Relaxed structures: In2Se3

In In2Se3, every Se atom was replaced by S or Te. Each began in the structure of In2Se3, and the atoms and the lattice relaxed within its symmetry.

In2S3 (P61), relaxed in PBEsol (VASP):
{"group": "P6_1", "cell": {"a": 6.909, "c": 18.633}, "sites": [["In", "6a", 0.0004, 0.702, 0.4729], ["In", "6a", 0.0207, 0.3569, 0.3331], ["S", "6a", 0.0266, 0.3491, 0.4677], ["S", "6a", 0.0456, 0.3667, 0.1169], ["S", "6a", 0.0716, 0.7352, 0.3305]]}

In2Te3 (P61), relaxed in PBEsol (VASP):
{"group": "P6_1", "cell": {"a": 7.617, "c": 21.052}, "sites": [["In", "6a", 0.0107, 0.6997, 0.4703], ["In", "6a", 0.0133, 0.341, 0.3353], ["Te", "6a", 0.0291, 0.3755, 0.1204], ["Te", "6a", 0.0529, 0.348, 0.4699], ["Te", "6a", 0.085, 0.7372, 0.3253]]}

In2S3 (P61), held on the lattice of In2Se3, relaxed in PBEsol (VASP):
{"group": "P6_1", "cell": {"a": 7.154, "c": 19.438}, "sites": [["In", "6a", 0.0084, 0.3621, 0.3361], ["In", "6a", 0.0179, 0.3011, 0.9722], ["S", "6a", 0.0148, 0.6575, 0.9659], ["S", "6a", 0.0454, 0.7251, 0.3352], ["S", "6a", 0.0609, 0.3608, 0.1119]]}
